ScMn2B6 (Immm)

This crystal was modelled from YMn2B6 (Immm) by replacing Y by Sc.

Structure relaxed by r2SCAN in the program VASP. Also run on that structure: LAK (VASP). Relaxed separately: PBEsol (VASP) and the machine-learned potential SevenNet-l3i5.

Computing times, on virtual CPUs of a shared Intel Xeon server
Method | k-points | One run
r2SCAN (VASP) | 11×11×11 | not given
PBEsol (VASP) | 11×11×11 | not given
LAK (VASP) | 11×11×11 | not given
SevenNet-l3i5 | n/a | 1.4 s on 1 CPU
PBEsol+DMFT (w2dynamics) | 12×12×12 | 11 min on 8 CPUs
One run is the wall time to compute the 9-atom cell from scratch, at fixed geometry with those k-points, plus any analysis of its bands, orbitals and charges, which differs between methods. DMFT's k-points and times are for primitive cells, which can have fewer atoms, and one run covers its bands and all the iterations of its loop.

r2SCAN tends to overstate a metal's moments. The formation energy's elemental references include antiferromagnetic fcc Mn. Optical values are for the mean permittivity over polarisations, from direct transitions, broadened by 0.1 eV or more, and lack excitons, local fields and phonons. They have a k-mesh of their own (16×16×16), which can leave them a few per cent off. Free electrons have Gaussian fillings of 0.2 eV here, and an assumed damping of 0.1 eV. In tests on known metals, the reflectance of orange or red light was typically 5 points off, but up to 30 in coloured ones such as copper and gold. In tests on known crystals, the index and extinction at 193 nm were typically 0.1 off, and at times 0.6. The spins were started parallel, and another order may lie lower.

The crystal is orthorhombic (Immm). Its primitive cell in fractional coordinates:
a, b, c = 5.379, 5.379, 5.379 Å; α, β, γ = 147.22°, 109.15°, 80.28°
B 0.6469 0.5 0.1469
B 0.3531 0.5 0.8531
B 0.5452 0.3051 0.2401
B 0.4548 0.6949 0.7599
B 0.065 0.3051 0.7599
B 0.935 0.6949 0.2401
Mn 0.3452 0.8452 0.5
Mn 0.6548 0.1548 0.5
Sc 0 0 0

Property | Method and value
Formation energy (eV/atom) | r2SCAN gives −0.494, PBEsol gives −0.587, SevenNet-l3i5 gives −0.557
Spin moment per atom (μB) | r2SCAN gives 0.31, PBEsol gives 0.11, LAK gives 0.42
Volume per atom (Å³) | r2SCAN gives 8.65, PBEsol gives 8.38, SevenNet-l3i5 gives 8.60
Reflectance at 589 nm (%) | r2SCAN gives 54.0, PBEsol gives 52.3
Refractive index at 589 nm | r2SCAN gives 2.86, PBEsol gives 2.68
Extinction coefficient at 193 nm | r2SCAN gives 1.98, PBEsol gives 2.23

It has no band gap in r2SCAN, and the states at the Fermi level are mainly Mn d. Dynamical mean-field theory (PBEsol+DMFT in w2dynamics; U = 6 eV and J = 0.76 eV on Mn d) describes the paramagnet at 600 K. Such results depend on U and J. The paramagnet is a Fermi liquid. It has a mass enhancement of 1.6 and no large unscreened d moment.

At 0 K, SevenNet-l3i5 finds no imaginary vibration in a supercell of 72 atoms.